Relaxed structures: Cu4Zn3

Hydrostatic pressure was applied to Cu4Zn3. The atoms and the lattice relaxed at each pressure.

Cu4Zn3 (Immm), relaxed in PBEsol:
{"group": "Immm", "cell": {"a": 2.636, "b": 3.518, "c": 18.35}, "sites": [["Cu", "4i", 0, 0, 0.2855], ["Cu", "4i", 0, 0, 0.4282], ["Zn", "2a", 0, 0, 0], ["Zn", "4i", 0, 0, 0.1455]]}

Cu4Zn3 (Immm), relaxed in r2SCAN+rVV10:
{"group": "Immm", "cell": {"a": 2.64, "b": 3.499, "c": 18.392}, "sites": [["Cu", "4i", 0, 0, 0.2854], ["Cu", "4i", 0, 0, 0.4282], ["Zn", "2a", 0, 0, 0], ["Zn", "4i", 0, 0, 0.1455]]}

Cu4Zn3 (Immm), relaxed in HSE06:
{"group": "Immm", "cell": {"a": 2.682, "b": 3.577, "c": 18.818}, "sites": [["Cu", "4i", 0, 0, 0.2853], ["Cu", "4i", 0, 0, 0.428], ["Zn", "2a", 0, 0, 0], ["Zn", "4i", 0, 0, 0.1458]]}

Cu4Zn3 (Immm), relaxed in HISS:
{"group": "Immm", "cell": {"a": 2.674, "b": 3.563, "c": 18.767}, "sites": [["Cu", "4i", 0, 0, 0.2854], ["Cu", "4i", 0, 0, 0.428], ["Zn", "2a", 0, 0, 0], ["Zn", "4i", 0, 0, 0.1457]]}

Cu4Zn3 (Immm), at 2.5 GPa, relaxed in r2SCAN:
{"group": "Immm", "cell": {"a": 2.636, "b": 3.494, "c": 18.364}, "sites": [["Cu", "4i", 0, 0, 0.2854], ["Cu", "4i", 0, 0, 0.4282], ["Zn", "2a", 0, 0, 0], ["Zn", "4i", 0, 0, 0.1454]]}

Cu4Zn3 (Immm), at 2.5 GPa, relaxed in PBEsol:
{"group": "Immm", "cell": {"a": 2.621, "b": 3.497, "c": 18.246}, "sites": [["Cu", "4i", 0, 0, 0.2855], ["Cu", "4i", 0, 0, 0.4282], ["Zn", "2a", 0, 0, 0], ["Zn", "4i", 0, 0, 0.1454]]}

Cu4Zn3 (Immm), at 2.5 GPa, relaxed in r2SCAN+rVV10:
{"group": "Immm", "cell": {"a": 2.626, "b": 3.477, "c": 18.299}, "sites": [["Cu", "4i", 0, 0, 0.2854], ["Cu", "4i", 0, 0, 0.4282], ["Zn", "2a", 0, 0, 0], ["Zn", "4i", 0, 0, 0.1454]]}

Cu4Zn3 (Immm), at 2.5 GPa, relaxed in HSE06:
{"group": "Immm", "cell": {"a": 2.664, "b": 3.549, "c": 18.687}, "sites": [["Cu", "4i", 0, 0, 0.2853], ["Cu", "4i", 0, 0, 0.428], ["Zn", "2a", 0, 0, 0], ["Zn", "4i", 0, 0, 0.1457]]}

Cu4Zn3 (Immm), at 2.5 GPa, relaxed in HISS:
{"group": "Immm", "cell": {"a": 2.657, "b": 3.536, "c": 18.641}, "sites": [["Cu", "4i", 0, 0, 0.2854], ["Cu", "4i", 0, 0, 0.4281], ["Zn", "2a", 0, 0, 0], ["Zn", "4i", 0, 0, 0.1456]]}

Cu4Zn3 (Immm), at 5 GPa, relaxed in r2SCAN:
{"group": "Immm", "cell": {"a": 2.622, "b": 3.476, "c": 18.265}, "sites": [["Cu", "4i", 0, 0, 0.2854], ["Cu", "4i", 0, 0, 0.4282], ["Zn", "2a", 0, 0, 0], ["Zn", "4i", 0, 0, 0.1454]]}

Cu4Zn3 (Immm), at 5 GPa, relaxed in PBEsol:
{"group": "Immm", "cell": {"a": 2.607, "b": 3.48, "c": 18.151}, "sites": [["Cu", "4i", 0, 0, 0.2855], ["Cu", "4i", 0, 0, 0.4282], ["Zn", "2a", 0, 0, 0], ["Zn", "4i", 0, 0, 0.1453]]}

Cu4Zn3 (Immm), at 5 GPa, relaxed in r2SCAN+rVV10:
{"group": "Immm", "cell": {"a": 2.612, "b": 3.46, "c": 18.203}, "sites": [["Cu", "4i", 0, 0, 0.2854], ["Cu", "4i", 0, 0, 0.4282], ["Zn", "2a", 0, 0, 0], ["Zn", "4i", 0, 0, 0.1453]]}

Cu4Zn3 (Immm), at 5 GPa, relaxed in HSE06:
{"group": "Immm", "cell": {"a": 2.648, "b": 3.524, "c": 18.569}, "sites": [["Cu", "4i", 0, 0, 0.2854], ["Cu", "4i", 0, 0, 0.4281], ["Zn", "2a", 0, 0, 0], ["Zn", "4i", 0, 0, 0.1455]]}

Cu4Zn3 (Immm), at 5 GPa, relaxed in HISS:
{"group": "Immm", "cell": {"a": 2.642, "b": 3.511, "c": 18.527}, "sites": [["Cu", "4i", 0, 0, 0.2855], ["Cu", "4i", 0, 0, 0.4281], ["Zn", "2a", 0, 0, 0], ["Zn", "4i", 0, 0, 0.1455]]}

Cu4Zn3 (Immm), at 7.5 GPa, relaxed in r2SCAN:
{"group": "Immm", "cell": {"a": 2.608, "b": 3.459, "c": 18.174}, "sites": [["Cu", "4i", 0, 0, 0.2855], ["Cu", "4i", 0, 0, 0.4282], ["Zn", "2a", 0, 0, 0], ["Zn", "4i", 0, 0, 0.1453]]}

Cu4Zn3 (Immm), at 7.5 GPa, relaxed in PBEsol:
{"group": "Immm", "cell": {"a": 2.594, "b": 3.463, "c": 18.063}, "sites": [["Cu", "4i", 0, 0, 0.2855], ["Cu", "4i", 0, 0, 0.4283], ["Zn", "2a", 0, 0, 0], ["Zn", "4i", 0, 0, 0.1453]]}

Cu4Zn3 (Immm), at 7.5 GPa, relaxed in r2SCAN+rVV10:
{"group": "Immm", "cell": {"a": 2.599, "b": 3.444, "c": 18.115}, "sites": [["Cu", "4i", 0, 0, 0.2855], ["Cu", "4i", 0, 0, 0.4282], ["Zn", "2a", 0, 0, 0], ["Zn", "4i", 0, 0, 0.1452]]}

Cu4Zn3 (Immm), at 7.5 GPa, relaxed in HSE06:
{"group": "Immm", "cell": {"a": 2.633, "b": 3.502, "c": 18.461}, "sites": [["Cu", "4i", 0, 0, 0.2854], ["Cu", "4i", 0, 0, 0.4281], ["Zn", "2a", 0, 0, 0], ["Zn", "4i", 0, 0, 0.1455]]}

Cu4Zn3 (Immm), at 7.5 GPa, relaxed in HISS:
{"group": "Immm", "cell": {"a": 2.628, "b": 3.488, "c": 18.424}, "sites": [["Cu", "4i", 0, 0, 0.2855], ["Cu", "4i", 0, 0, 0.4281], ["Zn", "2a", 0, 0, 0], ["Zn", "4i", 0, 0, 0.1454]]}
